Relaxed structures: GaVS4

Hydrostatic pressure was applied to GaVS4. The atoms and the lattice relaxed at each pressure.

GaVS4 (Cmmm), unstable to distortion according to a learned potential, relaxed in PBEsol (GPAW) (doubtful):
{"group": "Cmmm", "cell": {"a": 7.873, "b": 8.264, "c": 3.406}, "sites": [["Ga", "2c", 0, 0.5, 0.5], ["S", "4g", 0.2045, 0.5, 0], ["S", "4j", 0, 0.1908, 0.5], ["V", "2a", 0, 0, 0]]}

GaVS4 (Cmmm), at 2.5 GPa, relaxed in PBEsol (GPAW) (doubtful):
{"group": "Cmmm", "cell": {"a": 7.815, "b": 8.15, "c": 3.385}, "sites": [["Ga", "2c", 0, 0.5, 0.5], ["S", "4g", 0.2054, 0.5, 0], ["S", "4j", 0, 0.1929, 0.5], ["V", "2a", 0, 0, 0]]}

GaVS4 (Cmmm), at 5 GPa, relaxed in PBEsol (GPAW) (doubtful):
{"group": "Cmmm", "cell": {"a": 7.766, "b": 8.062, "c": 3.364}, "sites": [["Ga", "2c", 0, 0.5, 0.5], ["S", "4g", 0.206, 0.5, 0], ["S", "4j", 0, 0.1944, 0.5], ["V", "2a", 0, 0, 0]]}

GaVS4 (Cmmm), at 7.5 GPa, relaxed in PBEsol (GPAW) (doubtful):
{"group": "Cmmm", "cell": {"a": 7.721, "b": 7.99, "c": 3.343}, "sites": [["Ga", "2c", 0, 0.5, 0.5], ["S", "4g", 0.2066, 0.5, 0], ["S", "4j", 0, 0.1956, 0.5], ["V", "2a", 0, 0, 0]]}

GaVS4 (Cmmm), at 10 GPa, relaxed in PBEsol (GPAW) (doubtful):
{"group": "Cmmm", "cell": {"a": 7.681, "b": 7.927, "c": 3.324}, "sites": [["Ga", "2c", 0, 0.5, 0.5], ["S", "4g", 0.2071, 0.5, 0], ["S", "4j", 0, 0.1966, 0.5], ["V", "2a", 0, 0, 0]]}
